Relaxed structures: TaMn2

In TaMn2, every Ta atom was replaced by Sc, Zr or Nb. Each began in the structure of TaMn2, and the atoms and the lattice relaxed within its symmetry.

ScMn2 (P63/mmc), held on the lattice of TaMn2, relaxed in PBEsol (Quantum ESPRESSO):
{"group": "P6_3/mmc", "cell": {"a": 4.745, "c": 7.791}, "sites": [["Mn", "2a", 0, 0, 0], ["Mn", "6h", 0.171, 0.3421, 0.75], ["Sc", "4f", "1/3", "2/3", 0.0628]]}
